Relaxed structures: In7GaP6As2

One point defect at a time was put into In7GaP6As2: As-on-P antisite (site 1 of 6); In-on-P antisite (site 4 of 6); In-on-As antisite (next to 4 In). The perfect cell has 32 atoms. Its lattice was held, and the atoms relaxed.

In7GaP6As2 (Pm), relaxed in r2SCAN+D3(BJ):
{"group": "Pm", "cell": {"a": 7.196, "b": 4.153, "c": 13.772, "beta": 99.95}, "sites": [["As", "1a", 0.0794, 0, 0.1951], ["As", "1a", 0.5602, 0, 0.6843], ["Ga", "1b", 0.2572, 0.5, 0.2523], ["In", "1a", 0.0021, 0, 0.002], ["In", "1a", 0.2448, 0, 0.7511], ["In", "1a", 0.4961, 0, 0.4918], ["In", "1a", 0.745, 0, 0.2507], ["In", "1b", 0.0025, 0.5, 0.4974], ["In", "1b", 0.4969, 0.5, 0.0026], ["In", "1b", 0.756, 0.5, 0.7527], ["P", "1a", 0.312, 0, 0.9379], ["P", "1a", 0.8143, 0, 0.4373], ["P", "1b", 0.063, 0.5, 0.6858], ["P", "1b", 0.3096, 0.5, 0.4269], ["P", "1b", 0.5488, 0.5, 0.1913], ["P", "1b", 0.8122, 0.5, 0.9409]]}

A neutral As-on-P antisite (site 1 of 6) in In7GaP6As2 (Pm), 32-atom cell, relaxed in r2SCAN:
32
Lattice="-7.2255 4.1745 -0.0068 7.2255 4.1745 0.0068 2.3956 -4.1745 -13.6215" pbc="T T T"
P 3.611 -2.087 -12.813
P -0.007 0 -12.786
P 7.218 0 -12.77
P 3.611 2.087 -12.813
In 0.029 0 -10.254
In 3.567 -2.087 -10.248
In 3.567 2.087 -10.248
In 0.03 4.174 -10.233
P 1.182 -2.08 -9.359
P 1.182 2.08 -9.359
As -2.402 0 -9.338
As 4.817 0 -9.319
In 1.151 -2.049 -6.798
In 1.151 2.049 -6.798
In -2.362 0 -6.72
In -2.406 4.174 -6.706
P 2.392 0 -5.954
As 2.387 4.174 -5.956
P -1.217 2.09 -5.814
P 6.009 2.084 -5.807
Ga -1.252 2.085 -3.435
Ga 5.973 2.089 -3.428
In -4.784 4.174 -3.42
In 2.446 4.174 -3.357
As -0.105 0 -2.653
P -3.503 2.095 -2.598
P 3.722 2.08 -2.591
As -0.112 4.174 -2.647
In -0.009 0 -0.023
In -3.583 2.089 -0.032
In -0.01 4.174 -0.021
In -3.583 6.26 -0.032

A neutral As-on-P antisite (site 1 of 6) in In7GaP6As2 (Pm), 32-atom cell, relaxed in PBEsol:
32
Lattice="-7.1964 4.1555 -0.0043 7.1964 4.1555 0.0043 2.3907 -4.1555 -13.5649" pbc="T T T"
P 3.601 -2.077 -12.76
P 3.601 2.077 -12.76
P -0.003 0 -12.733
P 7.193 0 -12.719
In 3.553 -2.077 -10.208
In 0.033 0 -10.214
In 3.553 2.077 -10.208
In 0.035 4.156 -10.191
P 1.181 -2.07 -9.32
As -2.389 0 -9.299
As 4.801 0 -9.282
P 1.181 2.07 -9.32
In 1.147 -2.038 -6.771
In 1.147 2.038 -6.771
In -2.348 0 -6.691
In -2.395 4.156 -6.677
P 2.384 0 -5.929
As 2.379 4.156 -5.932
P -1.209 2.081 -5.791
P 5.987 2.074 -5.787
Ga -1.246 2.076 -3.418
Ga 5.95 2.08 -3.414
In -4.762 4.156 -3.402
In 2.439 4.156 -3.341
As -0.102 0 -2.641
P -3.489 2.086 -2.584
P 3.707 2.07 -2.58
As -0.109 4.156 -2.635
In -3.569 2.079 -0.03
In -0.01 4.156 -0.02
In 7.188 4.156 -0.016
In -3.569 6.232 -0.03

A neutral As-on-P antisite (site 1 of 6) in In7GaP6As2 (Pm), 32-atom cell, relaxed in r2SCAN+D3(BJ):
32
Lattice="-7.1959 4.1528 -0.0051 7.1959 4.1528 0.0051 2.389 -4.1528 -13.5637" pbc="T T T"
P 3.6 -2.076 -12.76
P 3.6 2.076 -12.76
P -0.004 0 -12.731
P 7.191 0 -12.717
In 3.554 -2.076 -10.207
In 0.031 0 -10.211
In 3.554 2.076 -10.207
In 0.032 4.153 -10.189
P 1.181 -2.069 -9.318
As -2.389 0 -9.297
As 4.8 0 -9.28
P 1.181 2.069 -9.318
In 1.146 -2.038 -6.769
In 1.146 2.038 -6.769
In -2.351 0 -6.691
In -2.396 4.153 -6.676
P 2.383 0 -5.928
As 2.379 4.153 -5.93
P -1.21 2.08 -5.788
P 5.986 2.073 -5.783
Ga -1.246 2.075 -3.419
Ga 5.95 2.078 -3.414
In -4.764 4.153 -3.402
In 2.436 4.153 -3.342
As -0.104 0 -2.643
P -3.487 2.084 -2.586
P 3.709 2.069 -2.581
As -0.111 4.153 -2.636
In -3.569 2.078 -0.032
In -0.011 4.153 -0.022
In 7.186 4.153 -0.019
In -3.569 6.228 -0.032

A neutral In-on-P antisite (site 4 of 6) in In7GaP6As2 (Pm), 32-atom cell, relaxed in r2SCAN:
32
Lattice="-7.2255 4.1745 -0.0068 7.2255 4.1745 0.0068 2.3956 -4.1745 -13.6215" pbc="T T T"
P -0.014 -0.028 -12.853
P 3.644 2.087 -12.925
P 3.617 -2.087 -12.812
P 7.212 0.028 -12.846
In 0.002 -0.134 -10.35
In 3.62 2.087 -10.411
In 3.611 -2.087 -10.253
In 7.228 0.134 -10.344
P 1.237 -2.087 -9.317
As -2.396 -0.023 -9.322
As 4.829 0.023 -9.316
In 1.151 2.087 -9.206
In -2.412 4.18 -6.676
In 4.814 4.169 -6.67
In 1.183 6.262 -6.727
In 1.128 2.087 -6.548
P 2.401 -0.016 -5.891
P 2.401 4.19 -5.891
P 6.012 2.087 -5.799
P -1.277 2.087 -5.741
Ga -1.291 2.087 -3.406
Ga 5.971 2.087 -3.42
In -4.776 4.166 -3.387
In 2.45 4.183 -3.381
As -0.109 0.008 -2.667
As -0.109 4.166 -2.667
P -3.519 2.087 -2.622
P 3.718 2.087 -2.597
In -0.001 0.011 -0.051
In -3.577 2.087 -0.126
In -0.001 4.163 -0.051
In 3.641 2.087 -0.037

A neutral In-on-P antisite (site 4 of 6) in In7GaP6As2 (Pm), 32-atom cell, relaxed in PBEsol:
32
Lattice="-7.1964 4.1555 -0.0043 7.1964 4.1555 0.0043 2.3907 -4.1555 -13.5649" pbc="T T T"
P 3.63 2.078 -12.867
P 3.609 -2.078 -12.758
P -0.007 -0.027 -12.802
P 7.19 0.027 -12.798
In 3.586 2.078 -10.36
In 0.01 -0.133 -10.309
In 7.207 0.133 -10.305
In 3.603 -2.078 -10.21
P 1.239 -2.078 -9.278
As -2.382 -0.028 -9.286
As 4.815 0.028 -9.282
In 1.13 2.078 -9.157
In -2.397 4.161 -6.654
In 1.177 6.233 -6.705
In 4.8 4.15 -6.65
In 1.13 2.078 -6.505
P 2.396 -0.017 -5.871
P 2.396 4.173 -5.871
P 5.991 2.078 -5.78
P -1.269 2.078 -5.72
Ga -1.285 2.078 -3.387
Ga 5.949 2.078 -3.407
In -4.753 4.148 -3.372
In 2.443 4.164 -3.367
As -0.105 0.008 -2.658
As -0.105 4.147 -2.658
P -3.507 2.078 -2.607
P 3.703 2.078 -2.588
In -3.567 2.078 -0.118
In 0.001 0.012 -0.049
In 3.625 2.078 -0.038
In 0.001 4.143 -0.049

A neutral In-on-P antisite (site 4 of 6) in In7GaP6As2 (Pm), 32-atom cell, relaxed in r2SCAN+D3(BJ):
32
Lattice="-7.1959 4.1528 -0.0051 7.1959 4.1528 0.0051 2.389 -4.1528 -13.5637" pbc="T T T"
P 3.632 2.076 -12.872
P 3.607 -2.076 -12.758
P -0.009 -0.027 -12.798
P 7.187 0.027 -12.793
In 3.6 2.076 -10.367
In 0.006 -0.13 -10.305
In 7.202 0.13 -10.3
In 3.599 -2.076 -10.21
P 1.234 -2.076 -9.277
As -2.384 -0.025 -9.283
As 4.812 0.025 -9.278
In 1.147 2.076 -9.162
In -2.4 4.159 -6.651
In 1.177 6.229 -6.701
In 4.796 4.146 -6.646
In 1.125 2.076 -6.513
P 2.393 -0.017 -5.866
P 2.393 4.17 -5.866
P 5.989 2.076 -5.776
P -1.271 2.076 -5.717
Ga -1.284 2.076 -3.39
Ga 5.948 2.076 -3.407
In -4.756 4.145 -3.37
In 2.439 4.161 -3.365
As -0.109 0.008 -2.657
As -0.109 4.145 -2.657
P -3.503 2.076 -2.609
P 3.705 2.076 -2.587
In -0.001 0.012 -0.052
In -3.562 2.076 -0.122
In -0.001 4.141 -0.052
In 3.626 2.076 -0.038

A neutral In-on-As antisite (next to 4 In) in In7GaP6As2 (Pm), 32-atom cell, relaxed in r2SCAN:
32
Lattice="-7.2255 4.1745 -0.0068 7.2255 4.1745 0.0068 2.3956 -4.1745 -13.6215" pbc="T T T"
P 3.59 -2.07 -12.893
P 3.59 2.07 -12.893
P 0.006 0 -12.825
P 7.212 0 -12.768
In 3.516 -2.068 -10.367
In 3.516 2.068 -10.367
In 0.132 0 -10.309
In 7.22 0 -10.226
P 1.177 -2.101 -9.33
As 4.773 0 -9.323
P 1.177 2.101 -9.33
In -2.392 0 -9.206
In 1.181 2.095 -6.742
In -2.405 4.174 -6.685
In 1.181 6.254 -6.742
In 4.867 4.174 -6.537
P 2.39 0 -5.949
P 2.395 4.174 -5.911
P -1.196 2.118 -5.757
P 6.029 2.057 -5.75
Ga -1.243 2.107 -3.41
Ga 5.982 2.067 -3.404
In -4.781 4.174 -3.414
In 2.443 4.174 -3.39
As -0.11 0 -2.668
As -0.099 4.174 -2.666
P -3.502 2.089 -2.609
P 3.723 2.085 -2.602
In -0.019 4.174 -0.093
In -3.585 2.082 -0.048
In 3.641 2.093 -0.041
In 7.2 4.174 -0.045

A neutral In-on-As antisite (next to 4 In) in In7GaP6As2 (Pm), 32-atom cell, relaxed in PBEsol:
32
Lattice="-7.1964 4.1555 -0.0043 7.1964 4.1555 0.0043 2.3907 -4.1555 -13.5649" pbc="T T T"
P 3.584 -2.063 -12.839
P 0.011 0 -12.772
P 3.584 2.063 -12.839
P 7.189 0 -12.717
In 3.506 -2.065 -10.324
In 0.13 0 -10.267
In 3.506 2.065 -10.324
In 7.196 0 -10.185
P 1.177 -2.091 -9.292
As 4.756 0 -9.289
P 1.177 2.091 -9.292
In -2.373 0 -9.155
In 1.177 2.084 -6.72
In -2.395 4.156 -6.662
In 1.177 6.227 -6.72
In 4.844 4.156 -6.495
P 2.383 0 -5.927
P 2.384 4.156 -5.887
P 6.008 2.046 -5.733
P -1.189 2.109 -5.738
Ga -1.238 2.098 -3.394
Ga 5.958 2.058 -3.389
In -4.76 4.156 -3.399
In 2.433 4.156 -3.374
As -0.108 0 -2.66
As -0.096 4.156 -2.652
P -3.49 2.079 -2.597
P 3.706 2.076 -2.593
In -0.016 4.156 -0.086
In -3.57 2.072 -0.048
In 3.627 2.083 -0.043
In 7.171 4.156 -0.047

A neutral In-on-As antisite (next to 4 In) in In7GaP6As2 (Pm), 32-atom cell, relaxed in r2SCAN+D3(BJ):
32
Lattice="-7.1959 4.1528 -0.0051 7.1959 4.1528 0.0051 2.389 -4.1528 -13.5637" pbc="T T T"
P 3.582 -2.06 -12.839
P 0.011 0 -12.772
P 3.582 2.06 -12.839
P 7.188 0 -12.714
In 3.506 -2.06 -10.322
In 0.13 0 -10.268
In 3.506 2.06 -10.322
In 7.195 0 -10.183
P 1.177 -2.089 -9.291
As 4.758 0 -9.285
P 1.177 2.089 -9.291
In -2.373 0 -9.162
In 1.174 2.083 -6.716
In -2.396 4.153 -6.658
In 1.174 6.222 -6.716
In 4.841 4.153 -6.505
P 2.381 0 -5.925
P 2.382 4.153 -5.885
P 6.005 2.046 -5.728
P -1.191 2.107 -5.733
Ga -1.238 2.096 -3.395
Ga 5.958 2.057 -3.389
In -4.763 4.153 -3.398
In 2.432 4.153 -3.373
As -0.11 0 -2.658
As -0.098 4.153 -2.655
P -3.487 2.079 -2.597
P 3.708 2.074 -2.592
In -0.017 4.153 -0.091
In -3.569 2.071 -0.049
In 3.627 2.082 -0.043
In 7.171 4.153 -0.047
